Monoclinic NbTi2Te2Se4 from first principles

This crystal was derived from NbTi2Te6 (C2/m) by replacing 66.7% of the Te by Se in an ordered pattern.

How was it computed?
r2SCAN+rVV10: meta-GGA DFT (our DFT code), gave the structure
HSE06: hybrid DFT (our DFT code), at the r2SCAN+rVV10 geometry
rVV10: plane-wave DFT (our DFT code), relaxed for itself

Computing times, on virtual CPUs of a shared AMD EPYC server
Method | k-points | One run
r2SCAN+rVV10 (our DFT code) | 9×4×9 | 80 s on 2 CPUs
r2SCAN+rVV10 (VASP) | 9×4×9 | not given
rVV10 (our DFT code) | 9×4×9 | 91 s on 1 CPU
r2SCAN+SOC (our DFT code) | 9×4×9 | 1.7 min on 6 CPUs
MS-PBEl (VASP) | 9×4×9 | not given
HSE06 (our DFT code) | 9×4×9 | 65 s on 12 CPUs
One run is the wall time to compute the 9-atom cell from scratch, at fixed geometry with those k-points, plus any analysis of its bands, orbitals and charges, which differs between methods.

HSE06 tends to make a metal's bands too wide and its moments too large, so a GGA is often nearer to measurement. The density of states is a broadened average over interpolated bands, and can be 20% or more from the value at the Fermi level itself.

What does the calculation predict?
Formation energy (eV/atom): r2SCAN+rVV10 gives −1.019, rVV10 gives −0.818
Volume per atom (Å³): r2SCAN+rVV10 gives 24.51, rVV10 gives 25.08
Density of states within 0.4 eV of E_F (states/eV per atom): r2SCAN+rVV10 gives 0.49, HSE06 gives 0.38, rVV10 gives 0.57

It has no band gap in r2SCAN+rVV10, and the states at the Fermi level are mainly Ti d and Nb d. It has none in HSE06 either.

What is known of its stability?
Its r2SCAN+rVV10 energy of mixing from NbTi2Te6 and NbTi2Se6 in the C2/m structure is +5 meV/atom.

Where are the atoms?
The crystal is monoclinic (C2/m). Its primitive cell in extended XYZ format, in Å:
9
Lattice="0 3.5773 0 -2.798 0 7.2631 8.3976 -1.7886 0.2395" pbc="T T T"
Ti 3.79 0 5.11
Ti 1.81 1.789 2.392
Nb 0 0 0
Se 2.494 0 0.733
Se 3.106 1.789 6.77
Se 6.265 0 5.735
Se -0.665 1.789 1.768
Te 1.102 0 4.39
Te 4.498 1.789 3.113